Relaxed structures: TiTa5C3

In TiTa5C3, one Ta atom in 20 (site 2 of 3) was replaced by Zr, Nb or Mo. All runs used one cell of 36 atoms, in which the atoms and the lattice relaxed.

TiTa5C3 (R3), relaxed in r2SCAN+SOC:
{"group": "R3", "cell": {"a": 5.365, "c": 14.794}, "sites": [["C", "9b", 0.0005, 0.3334, 0.0006], ["Ta", "3a", 0, 0, 0.0842], ["Ta", "3a", 0, 0, 0.7516], ["Ta", "9b", 0.0002, 0.6685, 0.2488], ["Ti", "3a", 0, 0, 0.4161]]}

TiTa5C3 (R3), relaxed in HSE06:
{"group": "R3", "cell": {"a": 5.354, "c": 14.784}, "sites": [["C", "9b", 0.0014, 0.3343, 0.0008], ["Ta", "3a", 0, 0, 0.084], ["Ta", "3a", 0, 0, 0.7514], ["Ta", "9b", 0.0005, 0.6681, 0.249], ["Ti", "3a", 0, 0, 0.4154]]}

Zr substituting for Ta (site 2 of 3) in TiTa5C3 (R3), 1 in 20, relaxed in r2SCAN:
{"group": "R3", "cell": {"a": 10.761, "c": 14.857}, "sites": [["C", "9b", 0.0004, 0.834, 0.0016], ["C", "9b", 0.0011, 0.3339, 0.3343], ["C", "9b", 0.1629, 0.667, 0.3318], ["C", "9b", 0.1667, 0.1663, 0.3333], ["Ta", "3a", 0, 0, 0.0855], ["Ta", "9b", 0.0006, 0.1666, 0.5823], ["Ta", "9b", 0.0007, 0.6698, 0.9139], ["Ta", "9b", 0.0011, 0.1663, 0.2488], ["Ta", "9b", 0.0017, 0.5016, 0.0832], ["Ta", "9b", 0.1649, 0.4966, 0.5848], ["Ta", "9b", 0.1669, 0.334, 0.0849], ["Ti", "3a", 0, 0, 0.4155], ["Ti", "9b", 0.1668, 0.8329, 0.7488], ["Zr", "3a", 0, 0, 0.7555]]}

Zr substituting for Ta (site 2 of 3) in TiTa5C3 (R3), 1 in 20, relaxed in PBEsol:
{"group": "R3", "cell": {"a": 10.698, "c": 14.777}, "sites": [["C", "9b", 0.0003, 0.8338, 0.0016], ["C", "9b", 0.0012, 0.3341, 0.3344], ["C", "9b", 0.163, 0.6668, 0.3321], ["C", "9b", 0.1665, 0.166, 0.3333], ["Ta", "3a", 0, 0, 0.0852], ["Ta", "9b", 0.0006, 0.1665, 0.5823], ["Ta", "9b", 0.0008, 0.6698, 0.9142], ["Ta", "9b", 0.0011, 0.1665, 0.2488], ["Ta", "9b", 0.0017, 0.5016, 0.0833], ["Ta", "9b", 0.165, 0.4967, 0.5848], ["Ta", "9b", 0.1669, 0.334, 0.0848], ["Ti", "3a", 0, 0, 0.415], ["Ti", "9b", 0.1668, 0.8329, 0.7485], ["Zr", "3a", 0, 0, 0.7553]]}

Zr substituting for Ta (site 2 of 3) in TiTa5C3 (R3), 1 in 20, relaxed in HSE06:
{"group": "R3", "cell": {"a": 10.735, "c": 14.845}, "sites": [["C", "9b", 0.0002, 0.8294, 0.6654], ["C", "9b", 0.0011, 0.3344, 0.3345], ["C", "9b", 0.1663, 0.1659, 0.3335], ["C", "9b", 0.1665, 0.1665, 0.0018], ["Ta", "3a", 0, 0, 0.0855], ["Ta", "9b", 0.0003, 0.1663, 0.5827], ["Ta", "9b", 0.0009, 0.1666, 0.2492], ["Ta", "9b", 0.001, 0.6697, 0.9139], ["Ta", "9b", 0.0014, 0.5015, 0.0829], ["Ta", "9b", 0.1651, 0.4971, 0.585], ["Ta", "9b", 0.1668, 0.3339, 0.0846], ["Ti", "3a", 0, 0, 0.4152], ["Ti", "9b", 0.1668, 0.8329, 0.748], ["Zr", "3a", 0, 0, 0.7552]]}

Nb substituting for Ta (site 2 of 3) in TiTa5C3 (R3), 1 in 20, relaxed in r2SCAN:
{"group": "R3", "cell": {"a": 10.737, "c": 14.808}, "sites": [["C", "9b", 0.0001, 0.8335, 0.3339], ["C", "9b", 0.0004, 0.3337, 0.334], ["C", "9b", 0.1657, 0.6668, 0.3336], ["C", "9b", 0.1666, 0.1665, 0.0007], ["Nb", "3a", 0, 0, 0.7517], ["Ta", "3a", 0, 0, 0.0843], ["Ta", "9b", 0.0003, 0.5004, 0.0841], ["Ta", "9b", 0.001, 0.1673, 0.5823], ["Ta", "9b", 0.0011, 0.6671, 0.5819], ["Ta", "9b", 0.1658, 0.0001, 0.2488], ["Ta", "9b", 0.1663, 0.4987, 0.5825], ["Ta", "9b", 0.1666, 0.3334, 0.085], ["Ti", "3a", 0, 0, 0.4161], ["Ti", "9b", 0.1665, 0.833, 0.7493]]}

Nb substituting for Ta (site 2 of 3) in TiTa5C3 (R3), 1 in 20, relaxed in PBEsol:
{"group": "R3", "cell": {"a": 10.676, "c": 14.733}, "sites": [["C", "9b", 0.0001, 0.8324, 0.6671], ["C", "9b", 0.0002, 0.8337, 0.3339], ["C", "9b", 0.0002, 0.333, 0.6674], ["C", "9b", 0.1668, 0.1665, 0.0007], ["Nb", "3a", 0, 0, 0.7514], ["Ta", "3a", 0, 0, 0.0843], ["Ta", "9b", 0.0003, 0.5003, 0.0841], ["Ta", "9b", 0.0009, 0.1673, 0.5824], ["Ta", "9b", 0.001, 0.6671, 0.582], ["Ta", "9b", 0.1659, 0.0001, 0.2488], ["Ta", "9b", 0.1664, 0.4989, 0.5825], ["Ta", "9b", 0.1666, 0.3334, 0.0849], ["Ti", "3a", 0, 0, 0.4157], ["Ti", "9b", 0.1666, 0.833, 0.749]]}

Nb substituting for Ta (site 2 of 3) in TiTa5C3 (R3), 1 in 20, relaxed in HSE06:
{"group": "R3", "cell": {"a": 10.71, "c": 14.786}, "sites": [["C", "9b", 0.0002, 0.834, 0.3341], ["C", "9b", 0.0003, 0.3341, 0.3341], ["C", "9b", 0.0004, 0.8326, 0.6672], ["C", "9b", 0.1668, 0.6673, 0.6675], ["Nb", "3a", 0, 0, 0.7511], ["Ta", "3a", 0, 0, 0.084], ["Ta", "9b", 0.0002, 0.5003, 0.0839], ["Ta", "9b", 0.0007, 0.167, 0.5825], ["Ta", "9b", 0.0008, 0.6669, 0.5821], ["Ta", "9b", 0.1662, 0.0003, 0.249], ["Ta", "9b", 0.1663, 0.4991, 0.5825], ["Ta", "9b", 0.1666, 0.3334, 0.0848], ["Ti", "3a", 0, 0, 0.4155], ["Ti", "9b", 0.1665, 0.8331, 0.7487]]}

Mo substituting for Ta (site 2 of 3) in TiTa5C3 (R3), 1 in 20, relaxed in r2SCAN:
{"group": "R3", "cell": {"a": 10.72, "c": 14.771}, "sites": [["C", "9b", 0, 0.334, 0.3339], ["C", "9b", 0.0006, 0.8338, 0.3343], ["C", "9b", 0.1664, 0.1664, 0.6678], ["C", "9b", 0.1668, 0.6672, 0.6667], ["Mo", "3a", 0, 0, 0.7489], ["Ta", "3a", 0, 0, 0.0838], ["Ta", "9b", 0.0001, 0.6678, 0.5826], ["Ta", "9b", 0.0003, 0.5, 0.7518], ["Ta", "9b", 0.0012, 0.1676, 0.5827], ["Ta", "9b", 0.1664, 0.001, 0.2487], ["Ta", "9b", 0.1667, 0.0003, 0.9144], ["Ta", "9b", 0.1669, 0.3338, 0.4178], ["Ti", "3a", 0, 0, 0.4166], ["Ti", "9b", 0.0001, 0.5006, 0.4164]]}

Mo substituting for Ta (site 2 of 3) in TiTa5C3 (R3), 1 in 20, relaxed in PBEsol:
{"group": "R3", "cell": {"a": 10.66, "c": 14.699}, "sites": [["C", "9b", 0.0001, 0.8338, 0.6679], ["C", "9b", 0.0007, 0.834, 0.3344], ["C", "9b", 0.0008, 0.3334, 0.6672], ["C", "9b", 0.1669, 0.6674, 0.6668], ["Mo", "3a", 0, 0, 0.7482], ["Ta", "3a", 0, 0, 0.0837], ["Ta", "9b", 0.0001, 0.668, 0.5827], ["Ta", "9b", 0.0004, 0.5001, 0.7516], ["Ta", "9b", 0.0012, 0.1678, 0.5828], ["Ta", "9b", 0.1664, 0.0001, 0.9145], ["Ta", "9b", 0.1665, 0.0011, 0.2488], ["Ta", "9b", 0.1668, 0.3338, 0.4178], ["Ti", "3a", 0, 0, 0.4163], ["Ti", "9b", 0, 0.5006, 0.416]]}

Mo substituting for Ta (site 2 of 3) in TiTa5C3 (R3), 1 in 20, relaxed in r2SCAN+SOC:
{"group": "R3", "cell": {"a": 10.716, "c": 14.76}, "sites": [["C", "9b", 0, 0.8336, 0.6677], ["C", "9b", 0, 0.334, 0.3339], ["C", "9b", 0.0006, 0.8338, 0.3343], ["C", "9b", 0.1668, 0.6672, 0.6667], ["Mo", "3a", 0, 0, 0.7489], ["Ta", "3a", 0, 0, 0.0837], ["Ta", "9b", 0.0001, 0.6678, 0.5826], ["Ta", "9b", 0.0003, 0.5, 0.7517], ["Ta", "9b", 0.0012, 0.1676, 0.5827], ["Ta", "9b", 0.1664, 0.0009, 0.2487], ["Ta", "9b", 0.1667, 0.0003, 0.9145], ["Ta", "9b", 0.1669, 0.3337, 0.4178], ["Ti", "3a", 0, 0, 0.4166], ["Ti", "9b", 0.0001, 0.5006, 0.4164]]}

Mo substituting for Ta (site 2 of 3) in TiTa5C3 (R3), 1 in 20, relaxed in HSE06:
{"group": "R3", "cell": {"a": 10.69, "c": 14.749}, "sites": [["C", "9b", 0.0004, 0.834, 0.6681], ["C", "9b", 0.0007, 0.8343, 0.3345], ["C", "9b", 0.001, 0.3334, 0.6673], ["C", "9b", 0.1668, 0.6677, 0.6668], ["Mo", "3a", 0, 0, 0.7483], ["Ta", "3a", 0, 0, 0.0834], ["Ta", "9b", 0.0002, 0.1666, 0.9145], ["Ta", "9b", 0.0004, 0.5001, 0.7515], ["Ta", "9b", 0.001, 0.1672, 0.5828], ["Ta", "9b", 0.0012, 0.6668, 0.2496], ["Ta", "9b", 0.1667, 0.0012, 0.2488], ["Ta", "9b", 0.1668, 0.3338, 0.4176], ["Ti", "3a", 0, 0, 0.416], ["Ti", "9b", 0.1662, 0.8328, 0.7492]]}
